Relaxed structures: VNbSe4

In VNbSe4, one Nb atom in 4 was replaced by Ge or Mo. All runs used one cell of 24 atoms, in which the atoms and the lattice relaxed.

VNbSe4 (P-6m2), spin-polarized, relaxed in PBE+D3(BJ) (GPAW):
{"group": "P-6m2", "cell": {"a": 3.37, "c": 11.986}, "sites": [["Nb", "1a", 0, 0, 0], ["Se", "2h", "1/3", "2/3", 0.3696], ["Se", "2i", "2/3", "1/3", 0.1414], ["V", "1b", 0, 0, 0.5]]}

Ge substituting for Nb in VNbSe4 (P-6m2), 1 in 4, spin-polarized, relaxed in PBE+D3(BJ) (GPAW):
{"group": "P-6m2", "cell": {"a": 6.825, "c": 11.954}, "sites": [["Ge", "1a", 0, 0, 0], ["Nb", "3j", 0.0118, 0.5059, 0], ["Se", "2h", "1/3", "2/3", 0.3697], ["Se", "2i", "2/3", "1/3", 0.1367], ["Se", "6n", 0.1718, 0.3435, 0.1429], ["Se", "6n", 0.3339, 0.1669, 0.3703], ["V", "1b", 0, 0, 0.5], ["V", "3k", 0.0001, 0.5, 0.5]]}

Mo substituting for Nb in VNbSe4 (P-6m2), 1 in 4, spin-polarized, relaxed in PBE+D3(BJ) (GPAW):
{"group": "P-6m2", "cell": {"a": 6.713, "c": 12.006}, "sites": [["Mo", "1a", 0, 0, 0], ["Nb", "3j", 0.5051, 0.0102, 0], ["Se", "2h", "1/3", "2/3", 0.369], ["Se", "2i", "2/3", "1/3", 0.1455], ["Se", "6n", 0.1655, 0.331, 0.1382], ["Se", "6n", 0.3329, 0.1664, 0.3695], ["V", "1b", 0, 0, 0.5], ["V", "3k", 0.0004, 0.5002, 0.5]]}
